Relaxed structures: Rb2NaInF6

In Rb2NaInF6, one Na atom in 4 was replaced by Li, Mg or Mn. All runs used one cell of 40 atoms, in which the atoms and the lattice relaxed.

Rb2NaInF6 (Fm-3m), relaxed in r2SCAN (our DFT code):
{"group": "Fm-3m", "cell": {"a": 8.659}, "sites": [["F", "24e", 0, 0, 0.2602], ["In", "4b", 0, 0, 0.5], ["Na", "4a", 0, 0, 0], ["Rb", "8c", 0.25, 0.25, 0.25]]}

Rb2NaInF6 (Fm-3m), relaxed in SG4 (VASP):
{"group": "Fm-3m", "cell": {"a": 8.746}, "sites": [["F", "24e", 0, 0, 0.2612], ["In", "4b", 0, 0, 0.5], ["Na", "4a", 0, 0, 0], ["Rb", "8c", 0.25, 0.25, 0.25]]}

Rb2NaInF6 (Fm-3m), relaxed in r2SCAN+rVV10 (our DFT code):
{"group": "Fm-3m", "cell": {"a": 8.595}, "sites": [["F", "24e", 0, 0, 0.259], ["In", "4b", 0, 0, 0.5], ["Na", "4a", 0, 0, 0], ["Rb", "8c", 0.25, 0.25, 0.25]]}

Li substituting for Na in Rb2NaInF6 (Fm-3m), 1 in 4, relaxed in r2SCAN (our DFT code):
{"group": "Pm-3m", "cell": {"a": 8.598}, "sites": [["F", "6e", 0, 0, 0.2544], ["F", "6f", 0.2589, 0.5, 0.5], ["F", "12h", 0, 0.2402, 0.5], ["In", "1b", 0.5, 0.5, 0.5], ["In", "3d", 0, 0, 0.5], ["Li", "1a", 0, 0, 0], ["Na", "3c", 0, 0.5, 0.5], ["Rb", "8g", 0.2487, 0.2487, 0.2487]]}

Li substituting for Na in Rb2NaInF6 (Fm-3m), 1 in 4, relaxed in PBEsol (our DFT code):
{"group": "Pm-3m", "cell": {"a": 8.617}, "sites": [["F", "6e", 0, 0, 0.2544], ["F", "6f", 0.2591, 0.5, 0.5], ["F", "12h", 0, 0.24, 0.5], ["In", "1b", 0.5, 0.5, 0.5], ["In", "3d", 0, 0, 0.5], ["Li", "1a", 0, 0, 0], ["Na", "3c", 0, 0.5, 0.5], ["Rb", "8g", 0.2484, 0.2484, 0.2484]]}

Li substituting for Na in Rb2NaInF6 (Fm-3m), 1 in 4, relaxed in SG4 (VASP):
{"group": "Pm-3m", "cell": {"a": 8.678}, "sites": [["F", "6e", 0, 0, 0.2552], ["F", "6f", 0.2598, 0.5, 0.5], ["F", "12h", 0, 0.2393, 0.5], ["In", "1b", 0.5, 0.5, 0.5], ["In", "3d", 0, 0, 0.5], ["Li", "1a", 0, 0, 0], ["Na", "3c", 0, 0.5, 0.5], ["Rb", "8g", 0.2484, 0.2484, 0.2484]]}

Li substituting for Na in Rb2NaInF6 (Fm-3m), 1 in 4, relaxed in r2SCAN+rVV10 (our DFT code):
{"group": "Pm-3m", "cell": {"a": 8.534}, "sites": [["F", "6e", 0, 0, 0.253], ["F", "6f", 0.2578, 0.5, 0.5], ["F", "12h", 0, 0.2414, 0.5], ["In", "1b", 0.5, 0.5, 0.5], ["In", "3d", 0, 0, 0.5], ["Li", "1a", 0, 0, 0], ["Na", "3c", 0, 0.5, 0.5], ["Rb", "8g", 0.2487, 0.2487, 0.2487]]}

Li substituting for Na in Rb2NaInF6 (Fm-3m), 1 in 4, relaxed in HSE06 (our DFT code):
{"group": "Pm-3m", "cell": {"a": 8.686}, "sites": [["F", "6e", 0, 0, 0.2568], ["F", "6f", 0.2612, 0.5, 0.5], ["F", "12h", 0, 0.238, 0.5], ["In", "1b", 0.5, 0.5, 0.5], ["In", "3d", 0, 0, 0.5], ["Li", "1a", 0, 0, 0], ["Na", "3c", 0, 0.5, 0.5], ["Rb", "8g", 0.2486, 0.2486, 0.2486]]}

Mg substituting for Na in Rb2NaInF6 (Fm-3m), 1 in 4, spin-polarized, relaxed in r2SCAN (our DFT code):
{"group": "Pm-3m", "cell": {"a": 8.623}, "sites": [["F", "6e", 0, 0, 0.2391], ["F", "6f", 0.2592, 0.5, 0.5], ["F", "12h", 0, 0.2415, 0.5], ["In", "1b", 0.5, 0.5, 0.5], ["In", "3d", 0, 0, 0.5], ["Mg", "1a", 0, 0, 0], ["Na", "3c", 0, 0.5, 0.5], ["Rb", "8g", 0.253, 0.253, 0.253]]}

Mg substituting for Na in Rb2NaInF6 (Fm-3m), 1 in 4, spin-polarized, relaxed in PBEsol (our DFT code):
{"group": "Pm-3m", "cell": {"a": 8.641}, "sites": [["F", "6e", 0, 0, 0.2394], ["F", "6f", 0.2591, 0.5, 0.5], ["F", "12h", 0, 0.241, 0.5], ["In", "1b", 0.5, 0.5, 0.5], ["In", "3d", 0, 0, 0.5], ["Mg", "1a", 0, 0, 0], ["Na", "3c", 0, 0.5, 0.5], ["Rb", "8g", 0.253, 0.253, 0.253]]}

Mg substituting for Na in Rb2NaInF6 (Fm-3m), 1 in 4, spin-polarized, relaxed in r2SCAN+rVV10 (our DFT code):
{"group": "Pm-3m", "cell": {"a": 8.567}, "sites": [["F", "6e", 0, 0, 0.239], ["F", "6f", 0.2581, 0.5, 0.5], ["F", "12h", 0, 0.2425, 0.5], ["In", "1b", 0.5, 0.5, 0.5], ["In", "3d", 0, 0, 0.5], ["Mg", "1a", 0, 0, 0], ["Na", "3c", 0, 0.5, 0.5], ["Rb", "8g", 0.2531, 0.2531, 0.2531]]}

Mn substituting for Na in Rb2NaInF6 (Fm-3m), 1 in 4, spin-polarized, relaxed in r2SCAN (our DFT code):
{"group": "Pm-3m", "cell": {"a": 8.675}, "sites": [["F", "6e", 0, 0, 0.247], ["F", "6f", 0.2601, 0.5, 0.5], ["F", "12h", 0, 0.241, 0.5], ["In", "1b", 0.5, 0.5, 0.5], ["In", "3d", 0, 0, 0.5], ["Mn", "1a", 0, 0, 0], ["Na", "3c", 0, 0.5, 0.5], ["Rb", "8g", 0.2542, 0.2542, 0.2542]]}

Mn substituting for Na in Rb2NaInF6 (Fm-3m), 1 in 4, spin-polarized, relaxed in PBEsol (our DFT code):
{"group": "Pm-3m", "cell": {"a": 8.686}, "sites": [["F", "6e", 0, 0, 0.2455], ["F", "6f", 0.2601, 0.5, 0.5], ["F", "12h", 0, 0.2408, 0.5], ["In", "1b", 0.5, 0.5, 0.5], ["In", "3d", 0, 0, 0.5], ["Mn", "1a", 0, 0, 0], ["Na", "3c", 0, 0.5, 0.5], ["Rb", "8g", 0.2541, 0.2541, 0.2541]]}

Mn substituting for Na in Rb2NaInF6 (Fm-3m), 1 in 4, spin-polarized, relaxed in r2SCAN+rVV10 (our DFT code):
{"group": "Pm-3m", "cell": {"a": 8.618}, "sites": [["F", "6e", 0, 0, 0.2469], ["F", "6f", 0.259, 0.5, 0.5], ["F", "12h", 0, 0.242, 0.5], ["In", "1b", 0.5, 0.5, 0.5], ["In", "3d", 0, 0, 0.5], ["Mn", "1a", 0, 0, 0], ["Na", "3c", 0, 0.5, 0.5], ["Rb", "8g", 0.2542, 0.2542, 0.2542]]}

Mn substituting for Na in Rb2NaInF6 (Fm-3m), 1 in 4, spin-polarized, relaxed in HSE06 (our DFT code):
{"group": "Pm-3m", "cell": {"a": 8.757}, "sites": [["F", "6e", 0, 0, 0.2482], ["F", "6f", 0.2623, 0.5, 0.5], ["F", "12h", 0, 0.2384, 0.5], ["In", "1b", 0.5, 0.5, 0.5], ["In", "3d", 0, 0, 0.5], ["Mn", "1a", 0, 0, 0], ["Na", "3c", 0, 0.5, 0.5], ["Rb", "8g", 0.2544, 0.2544, 0.2544]]}
